Relaxed structures: SnPtSSe3

In SnPtSSe3, every Pt atom was replaced by Zr or Hf. Each began in the structure of SnPtSSe3, and the atoms and the lattice relaxed within its symmetry.

SnZrSSe3 (Pm), relaxed in PBE+D3(BJ) (VASP):
{"group": "Pm", "cell": {"a": 5.969, "b": 3.735, "c": 6.661, "beta": 92.72}, "sites": [["S", "1b", 0.2532, 0.5, 0.1674], ["Se", "1a", 0.2647, 0, 0.6609], ["Se", "1a", 0.7358, 0, 0.3082], ["Se", "1b", 0.7369, 0.5, 0.8443], ["Sn", "1b", 0.9729, 0.5, 0.5145], ["Zr", "1a", 0.0365, 0, 0.0046]]}

SnHfSSe3 (Pm), relaxed in PBE+D3(BJ) (VASP):
{"group": "Pm", "cell": {"a": 6.0, "b": 3.718, "c": 6.621, "beta": 92.18}, "sites": [["Hf", "1a", 0.0291, 0, 0.0048], ["S", "1b", 0.2479, 0.5, 0.1647], ["Se", "1a", 0.2652, 0, 0.6655], ["Se", "1a", 0.7369, 0, 0.3104], ["Se", "1b", 0.7403, 0.5, 0.8442], ["Sn", "1b", 0.9805, 0.5, 0.5104]]}

SnZrSSe3 (Pm), held on the lattice of SnPtSSe3, relaxed in r2SCAN+D3(BJ) (VASP):
{"group": "Pm", "cell": {"a": 5.695, "b": 3.735, "c": 6.437, "beta": 91.47}, "sites": [["S", "1b", 0.2593, 0.5, 0.8397], ["Se", "1a", 0.2741, 0, 0.3502], ["Se", "1a", 0.7253, 0, 0.6702], ["Se", "1b", 0.7295, 0.5, 0.147], ["Sn", "1b", 0.9862, 0.5, 0.4959], ["Zr", "1a", 0.0257, 0, 0.997]]}

SnZrSSe3 (Pm), held on the lattice of SnPtSSe3, relaxed in PBE+D3(BJ) (VASP):
{"group": "Pm", "cell": {"a": 5.335, "b": 3.765, "c": 6.497, "beta": 91.33}, "sites": [["S", "1b", 0.2721, 0.5, 0.8384], ["Se", "1a", 0.2873, 0, 0.344], ["Se", "1a", 0.7086, 0, 0.6781], ["Se", "1b", 0.7185, 0.5, 0.1466], ["Sn", "1b", 0.9852, 0.5, 0.4978], ["Zr", "1a", 0.0282, 0, 0.995]]}
